AuAgCo2In2 (P-6m2)

AuAgCo2In2 was derived from AuAgCu2In2 (P-6m2; itself made from Cu2In by substitution) by replacing Cu by Co.

The geometry is from PBE (VASP, 500 eV cutoff) under symmetry constraints. Single-point runs followed with PBEsol (GPAW). Values from the machine-learned potential PET-OMat-S follow a separate relaxation.

Computing times, on virtual CPUs of a shared server
Method | k-points | One run
PBE (VASP) | 9×9×7 | not given
PBEsol (GPAW) | 9×9×7 | 4.1 min on 2 CPUs
PET-OMat-S | n/a | under 1 s on 1 CPU
One run is the wall time to compute the 6-atom cell from scratch, at fixed geometry with those k-points, plus any analysis of its bands, orbitals and charges, which differs between methods.

A machine-learned potential finds that this structure, once disturbed, distorts and gains at least 70 meV per atom. The density of states is a broadened average over interpolated bands, and can be 20% or more from the value at the Fermi level itself. In a related crystal, the density of states at E_F still moved on a denser k-mesh. Bulk AuAgCo2In2 was computed with parallel spins. At its relaxed geometry under PBE, the lower of two antiparallel starts ends about 35 meV per magnetic atom lower, so the moment, gap and stability given are not the ground state's.

The crystal is hexagonal (P-6m2). Its primitive cell in POSCAR format:
AuAgCo2In2
1.0
4.6274 0 0
-2.3137 4.0074 0
0 0 5.588
Co Ag In Au
2 1 2 1
Direct
0 0 0.7261
0 0 0.2739
0.3333 0.6667 0.5
0.6667 0.3333 0.5
0.3333 0.6667 0
0.6667 0.3333 0

At 0 K, PET-OMat-S finds it unstable, with imaginary vibration at the zone centre (down to 49i cm⁻¹). In PBE it is unstable against its elements.

Property | Method and value
Formation energy (eV/atom) | PBE gives 0.257, PET-OMat-S gives 0.247
Spin moment per atom (μB) | PBE gives 0.45, PBEsol gives 0.47
Volume per atom (Å³) | PBE gives 17.27, PET-OMat-S gives 17.26
Density of states at E_F (states/eV per atom) | PBE gives 0.89, PBEsol gives 0.97

It has no band gap in PBE, and the states at the Fermi level are mainly Co d.